Hexagonal MgZnAsF from first principles

MgZnAsF was modelled from MgZnNF (P3m1; itself made from ZnO by substitution) by replacing N by As.

The geometry is from PBEsol (VASP, 520 eV cutoff) under symmetry constraints. Single-point runs followed with the hybrid HSE06 (VASP). Values from the machine-learned potential PET-MAD-S 1.6+D3(BJ) and PBE (Quantum ESPRESSO) follow a separate relaxation.

Computing times, on virtual CPUs of a shared server
Method | k-points | One run
PBEsol (VASP) | 10×10×7 | not given
PBE (Quantum ESPRESSO) | 10×10×7 | 4.2 min on 1 CPU
revTPSS (VASP) | 10×10×7 | not given
HSE06 (VASP) | 6×6×4 | not given
PET-MAD-S 1.6+D3(BJ) | n/a | under 1 s on 1 CPU
One run is the wall time to compute the 4-atom cell from scratch, at fixed geometry with those k-points, plus any analysis of its bands, orbitals and charges, which differs between methods.

A machine-learned potential finds that this structure, once disturbed, distorts and gains at least 97 meV per atom.

The crystal is hexagonal (P-6m2). Its primitive cell in fractional coordinates:
a, b, c = 4.057, 4.057, 5.218 Å; α, β, γ = 90°, 90°, 120°
As 0 0 0.9402
F 0.6667 0.3333 0.4402
Mg 0 0 0.4402
Zn 0.6667 0.3333 0.9402

Mg has 2 As at 2.61 and 3 F at 2.34 Å; Zn has 3 As at 2.34 Å.

Property | PBEsol | HSE06 | PET-MAD-S 1.6+D3(BJ) | PBE
Band gap (eV) | 0.00 | 0.79 | n/a | n/a
Formation energy (eV/atom) | −1.230 | n/a | −1.425 | −1.248
Volume per atom (Å³) | 18.59 | n/a | 18.34 | 19.37
Highest TO phonon at Γ (cm⁻¹) | 321 | n/a | 355 | n/a

It has no band gap in PBEsol.

At 0 K, PBEsol finds it unstable, with imaginary vibration at the zone centre (down to 131i cm⁻¹).